Relaxed structures: TaWC2

Biaxial strain was applied to TaWC2 in the (100) plane. Positive strain is tensile. Indices refer to the conventional cell of the ordered crystal (P4/mmm). On the cubic axes of the simpler crystal in which Ta and W aren't told apart, (100) is of the type {110}. The atoms and the rest of the lattice relaxed, so that the only stress is the imposed one.

TaWC2 (P4/mmm), unstable to distortion according to a learned potential, relaxed in r2SCAN (VASP):
{"group": "P4/mmm", "cell": {"a": 3.119, "c": 4.432}, "sites": [["C", "1b", 0, 0, 0.5], ["C", "1c", 0.5, 0.5, 0], ["Ta", "1a", 0, 0, 0], ["W", "1d", 0.5, 0.5, 0.5]]}

TaWC2 (P4/mmm), +1.2% biaxial strain in the (100) plane, relaxed in r2SCAN (VASP):
{"group": "Pmmm", "cell": {"a": 3.092, "b": 3.157, "c": 4.485}, "sites": [["C", "1c", 0, 0, 0.5], ["C", "1f", 0.5, 0.5, 0], ["Ta", "1a", 0, 0, 0], ["W", "1h", 0.5, 0.5, 0.5]]}

TaWC2 (P4/mmm), +1.2% biaxial strain in the (100) plane, relaxed in PBE (GPAW):
{"group": "Pmmm", "cell": {"a": 3.098, "b": 3.163, "c": 4.49}, "sites": [["C", "1c", 0, 0, 0.5], ["C", "1f", 0.5, 0.5, 0], ["Ta", "1a", 0, 0, 0], ["W", "1h", 0.5, 0.5, 0.5]]}

TaWC2 (P4/mmm), +2.4% biaxial strain in the (100) plane, relaxed in r2SCAN (VASP):
{"group": "Pmmm", "cell": {"a": 3.069, "b": 3.194, "c": 4.538}, "sites": [["C", "1c", 0, 0, 0.5], ["C", "1f", 0.5, 0.5, 0], ["Ta", "1a", 0, 0, 0], ["W", "1h", 0.5, 0.5, 0.5]]}

TaWC2 (P4/mmm), +2.4% biaxial strain in the (100) plane, relaxed in PBE (GPAW):
{"group": "Pmmm", "cell": {"a": 3.074, "b": 3.201, "c": 4.543}, "sites": [["C", "1c", 0, 0, 0.5], ["C", "1f", 0.5, 0.5, 0], ["Ta", "1a", 0, 0, 0], ["W", "1h", 0.5, 0.5, 0.5]]}

TaWC2 (P4/mmm), +3.6% biaxial strain in the (100) plane, relaxed in r2SCAN (VASP):
{"group": "Pmmm", "cell": {"a": 3.048, "b": 3.231, "c": 4.591}, "sites": [["C", "1c", 0, 0, 0.5], ["C", "1f", 0.5, 0.5, 0], ["Ta", "1a", 0, 0, 0], ["W", "1h", 0.5, 0.5, 0.5]]}

TaWC2 (P4/mmm), +3.6% biaxial strain in the (100) plane, relaxed in PBE (GPAW):
{"group": "Pmmm", "cell": {"a": 3.054, "b": 3.238, "c": 4.596}, "sites": [["C", "1c", 0, 0, 0.5], ["C", "1f", 0.5, 0.5, 0], ["Ta", "1a", 0, 0, 0], ["W", "1h", 0.5, 0.5, 0.5]]}

TaWC2 (P4/mmm), +3.6% biaxial strain in the (100) plane, other dimensions held, relaxed in r2SCAN (VASP):
{"group": "Pmmm", "cell": {"a": 3.119, "b": 3.231, "c": 4.591}, "sites": [["C", "1c", 0, 0, 0.5], ["C", "1f", 0.5, 0.5, 0], ["Ta", "1a", 0, 0, 0], ["W", "1h", 0.5, 0.5, 0.5]]}

TaWC2 (P4/mmm), +3.6% biaxial strain in the (100) plane, other dimensions held, relaxed in PBE (GPAW):
{"group": "Pmmm", "cell": {"a": 3.126, "b": 3.238, "c": 4.596}, "sites": [["C", "1c", 0, 0, 0.5], ["C", "1f", 0.5, 0.5, 0], ["Ta", "1a", 0, 0, 0], ["W", "1h", 0.5, 0.5, 0.5]]}
